Relaxed structures: HfZr4Zn5

Films of HfZr4Zn5 with (110) faces were cut to different thicknesses. Each has the bulk's composition, and bare surfaces. The in-plane lattice was held at the bulk's, and all atoms relaxed.

The (110) surface of HfZr4Zn5 (P4/mmm), 4.6 Å film, relaxed in r2SCAN:
20
Lattice="16.5871 0 0 0 4.6843 0 0 0 15.3235" pbc="T T F"
Zr 3.303 2.342 6.357
Zr 6.629 2.342 6.376
Zr 9.958 2.342 6.376
Zr 13.284 2.342 6.357
Hf 0 2.342 6.475
Zn 1.66 0 6.591
Zn 4.958 0 6.64
Zn 8.294 0 6.631
Zn 11.629 0 6.64
Zn 14.927 0 6.591
Zn 1.66 2.342 8.732
Zn 4.958 2.342 8.684
Zn 8.294 2.342 8.693
Zn 11.629 2.342 8.684
Zn 14.927 2.342 8.732
Hf 0 0 8.849
Zr 6.629 0 8.948
Zr 9.958 0 8.948
Zr 3.303 0 8.966
Zr 13.284 0 8.966

The (110) surface of HfZr4Zn5 (P4/mmm), 4.6 Å film, relaxed in PBEsol (doubtful: this method may have relaxed the cell to another structure than the given one):
20
Lattice="16.4492 0 0 0 4.6428 0 0 0 15.3235" pbc="T T F"
Zn 8.225 0 6.104
Zn 1.473 0 6.162
Zn 14.976 0 6.162
Zn 4.961 0 6.588
Zn 11.488 0 6.588
Zr 6.783 2.321 6.634
Zr 9.666 2.321 6.634
Hf 0 2.321 6.721
Zr 3.085 2.321 6.716
Zr 13.364 2.321 6.716
Hf 0 0 8.602
Zr 3.085 0 8.607
Zr 13.364 0 8.607
Zr 6.783 0 8.69
Zr 9.666 0 8.69
Zn 4.961 2.321 8.736
Zn 11.488 2.321 8.736
Zn 1.473 2.321 9.162
Zn 8.225 2.321 9.22
Zn 14.976 2.321 9.162

The (110) surface of HfZr4Zn5 (P4/mmm), 7.0 Å film, relaxed in r2SCAN:
30
Lattice="16.5871 0 0 0 4.6843 0 0 0 17.647" pbc="T T F"
Zn 1.594 0 6.441
Zn 4.921 0 6.432
Zn 11.666 0 6.432
Zn 14.993 0 6.441
Zr 3.265 2.342 6.433
Zr 13.322 2.342 6.433
Zn 8.294 0 6.469
Hf 0 2.342 6.642
Zr 6.567 2.342 6.611
Zr 10.02 2.342 6.611
Hf 0 0 8.823
Zr 3.286 0 8.823
Zr 6.602 0 8.823
Zr 9.985 0 8.823
Zr 13.302 0 8.823
Zn 1.71 2.342 8.823
Zn 4.846 2.342 8.823
Zn 8.294 2.342 8.823
Zn 11.741 2.342 8.823
Zn 14.877 2.342 8.823
Hf 0 2.342 11.005
Zr 6.567 2.342 11.036
Zr 10.02 2.342 11.036
Zn 1.594 0 11.206
Zn 4.921 0 11.215
Zn 8.294 0 11.178
Zn 11.666 0 11.215
Zn 14.993 0 11.206
Zr 3.265 2.342 11.214
Zr 13.322 2.342 11.214

The (110) surface of HfZr4Zn5 (P4/mmm), 7.0 Å film, relaxed in PBEsol:
30
Lattice="16.4492 0 0 0 4.6428 0 0 0 17.647" pbc="T T F"
Zn 1.586 0 6.438
Zn 4.888 0 6.444
Zn 11.561 0 6.444
Zn 14.863 0 6.438
Zn 8.225 0 6.476
Zr 3.238 2.321 6.504
Zr 13.211 2.321 6.504
Zr 6.526 2.321 6.643
Zr 9.923 2.321 6.643
Hf 0 2.321 6.66
Hf 0 0 8.823
Zr 3.255 0 8.823
Zr 6.546 0 8.823
Zr 9.904 0 8.823
Zr 13.194 0 8.823
Zn 1.679 2.321 8.823
Zn 4.825 2.321 8.823
Zn 8.225 2.321 8.823
Zn 11.624 2.321 8.823
Zn 14.77 2.321 8.823
Hf 0 2.321 10.987
Zr 6.526 2.321 11.004
Zr 9.923 2.321 11.004
Zr 3.238 2.321 11.143
Zr 13.211 2.321 11.143
Zn 1.586 0 11.209
Zn 4.888 0 11.203
Zn 8.225 0 11.171
Zn 11.561 0 11.203
Zn 14.863 0 11.209

The (110) surface of HfZr4Zn5 (P4/mmm), 9.3 Å film, relaxed in r2SCAN:
40
Lattice="16.5871 0 0 0 4.6843 0 0 0 19.9705" pbc="T T F"
Zr 3.279 2.342 6.423
Zr 13.308 2.342 6.423
Zn 1.584 0 6.478
Zn 4.962 0 6.477
Zn 8.294 0 6.499
Zn 11.625 0 6.477
Zn 15.003 0 6.478
Hf 0 2.342 6.529
Zr 6.614 2.342 6.455
Zr 9.973 2.342 6.455
Hf 0 0 8.838
Zr 3.302 0 8.812
Zr 6.625 0 8.839
Zr 9.962 0 8.839
Zr 13.285 0 8.812
Zn 1.643 2.342 8.803
Zn 4.947 2.342 8.768
Zn 8.294 2.342 8.761
Zn 11.64 2.342 8.768
Zn 14.944 2.342 8.803
Hf 0 2.342 11.132
Zr 6.625 2.342 11.131
Zr 9.962 2.342 11.131
Zn 1.643 0 11.168
Zn 4.947 0 11.202
Zn 8.294 0 11.21
Zn 11.64 0 11.202
Zn 14.944 0 11.168
Zr 3.302 2.342 11.158
Zr 13.285 2.342 11.158
Hf 0 0 13.442
Zr 3.279 0 13.547
Zr 6.614 0 13.516
Zr 9.973 0 13.516
Zr 13.308 0 13.547
Zn 1.584 2.342 13.492
Zn 4.962 2.342 13.494
Zn 8.294 2.342 13.472
Zn 11.625 2.342 13.494
Zn 15.003 2.342 13.492

The (110) surface of HfZr4Zn5 (P4/mmm), 9.3 Å film, relaxed in PBEsol:
40
Lattice="16.4492 0 0 0 4.6428 0 0 0 19.9705" pbc="T T F"
Zn 1.579 0 6.471
Zn 4.924 0 6.464
Zn 8.225 0 6.499
Zn 11.525 0 6.464
Zn 14.87 0 6.471
Zr 3.259 2.321 6.487
Zr 6.556 2.321 6.529
Zr 9.893 2.321 6.529
Zr 13.19 2.321 6.487
Hf 0 2.321 6.59
Hf 0 0 8.84
Zr 3.274 0 8.806
Zr 6.568 0 8.838
Zr 9.882 0 8.838
Zr 13.175 0 8.806
Zn 1.64 2.321 8.836
Zn 4.902 2.321 8.812
Zn 8.225 2.321 8.803
Zn 11.548 2.321 8.812
Zn 14.809 2.321 8.836
Zn 1.64 0 11.135
Zn 14.809 0 11.135
Hf 0 2.321 11.13
Zr 6.568 2.321 11.133
Zr 9.882 2.321 11.133
Zn 4.902 0 11.158
Zn 8.225 0 11.167
Zn 11.548 0 11.158
Zr 3.274 2.321 11.165
Zr 13.175 2.321 11.165
Hf 0 0 13.381
Zr 6.556 0 13.441
Zr 9.893 0 13.441
Zr 3.259 0 13.483
Zr 13.19 0 13.483
Zn 1.579 2.321 13.5
Zn 4.924 2.321 13.506
Zn 8.225 2.321 13.471
Zn 11.525 2.321 13.506
Zn 14.87 2.321 13.5
